Crystal record: La4ZnAg2Ga (R3m)

La4ZnAg2Ga was derived from La4AuAg2Ga (R-3m) by replacing Au by Zn, then rearranging the Ag and Zn atoms into a pattern of space group R3m.

How was it computed?
Structure relaxed by r2SCAN in the program VASP. Relaxed separately: PBEsol (VASP) and the machine-learned potential PET-OMAD-S.

Computing times, on virtual CPUs of a shared Intel Xeon server
Method | k-points | One run
r2SCAN (VASP) | 7×7×7 | 13 min on 16 CPUs
PBEsol (VASP) | 7×7×7 | 5.1 min on 16 CPUs
PET-OMAD-S | n/a | under 1 s on 1 CPU
One run is the wall time to compute the 16-atom cell from scratch, at fixed geometry with those k-points, plus any analysis of its bands, orbitals and charges, which differs between methods.

The density of states is a broadened average over interpolated bands, and can be 20% or more from the value at the Fermi level itself. The k-mesh alone can make changes of about 3% in the density of states, so its trend here is hardly resolved.

What does the calculation predict?
Property | Method and value
Formation energy (eV/atom) | r2SCAN gives −0.380, PBEsol gives −0.319, PET-OMAD-S gives −0.423
Volume per atom (Å³) | r2SCAN gives 27.30, PBEsol gives 25.96, PET-OMAD-S gives 25.97
Density of states within 0.4 eV of E_F (states/eV per atom) | r2SCAN gives 0.95, PBEsol gives 0.99

It has no band gap in r2SCAN, and the states at the Fermi level are mainly La d.

What is known of its stability?
At 0 K, PET-OMAD-S finds almost no stiffness against one strain. In r2SCAN another ordering, of space group R3m, lies 7 meV/atom lower.

Where are the atoms?
The crystal is trigonal (R3m). Its primitive cell in POSCAR format:
La4ZnAg2Ga
1.0
-5.3602 0 0
2.6801 -4.6421 0
2.6801 -1.5474 17.5531
Ga Ag Zn La
2 4 2 8
Direct
0.7503 0.2497 0.2508
0.2497 0.7503 0.749
0.1248 0.8752 0.3743
0.6262 0.3738 0.8785
0.3734 0.6266 0.1203
0.5015 0.4985 0.5046
0.8743 0.1257 0.6229
0.9997 0.0003 0.999
0.0622 0.9378 0.1867
0.563 0.437 0.6889
0.4369 0.5631 0.3108
0.9366 0.0634 0.8097
0.688 0.312 0.0639
0.1888 0.8112 0.5664
0.8128 0.1872 0.4383
0.3119 0.6881 0.9358